Computed properties of CsGeF3 (R3c)

This crystal was derived from CsPbF3 (R3c) by replacing Pb by Ge.

Method
We optimised the atoms and lattice with plane-wave r2SCAN in VASP, keeping the symmetry. We then ran the hybrid HSE06@PBE (GPAW) on the result. For comparison we relaxed it with PBEsol (VASP) and the machine-learned potential SevenNet-0.

Computing times, on virtual CPUs of a shared Intel Xeon server
Method | k-points | One run
r2SCAN (VASP) | 4×4×4 | not given
r2SCAN (GPAW) | 4×4×4 | 6.5 min on 6 CPUs
PBEsol (VASP) | 4×4×4 | not given
LAK (VASP) | 4×4×4 | not given
HSE06@PBE (GPAW) | 3×3×3 | 1.8 min on 2 CPUs
SevenNet-0 | n/a | under 1 s on 1 CPU
One run is the wall time to compute the 10-atom cell from scratch, at fixed geometry with those k-points, plus any analysis of its bands, orbitals and charges, which differs between methods.

Structure
data_CsGeF3
_symmetry_space_group_name_H-M 'R3c'
_symmetry_Int_Tables_number 161
_cell_length_a 6.97
_cell_length_b 6.97
_cell_length_c 15.301
_cell_angle_alpha 90
_cell_angle_beta 90
_cell_angle_gamma 120
loop_
_atom_site_label
_atom_site_fract_x
_atom_site_fract_y
_atom_site_fract_z
F1 0.2809 0.4259 0.0923
Cs1 0 0 0.2425
Ge1 0 0 0.4954

Cs has 6 F at 3.07 to 3.19 Å; Ge has 3 F at 1.86 Å.

Properties
Property | Method and value
Band gap (eV) | r2SCAN gives 4.73, HSE06@PBE gives 5.42, PBEsol gives 4.10
Formation energy (eV/atom) | r2SCAN gives −2.636, PBEsol gives −2.471, SevenNet-0 gives −2.458
Volume per atom (Å³) | r2SCAN gives 21.46, PBEsol gives 20.86, SevenNet-0 gives 23.08
Mean static permittivity | PBEsol gives 7.2
Bulk modulus (GPa) | PBEsol gives 13, SevenNet-0 gives 12
Harmonic-mean electron mass (m_e) | PBEsol gives 1.093
Harmonic-mean hole mass (m_e) | r2SCAN gives 1.30, PBEsol gives 1.17
Mean electronic permittivity | PBEsol gives 2.60

In r2SCAN the gap is direct; the valence edge is mainly F p and Ge s. Local-orbital LDA in the program CP2K disagrees on the volume per atom, giving 18.93 Å³.

Stability
At 0 K, PBEsol finds no imaginary vibration at the zone centre.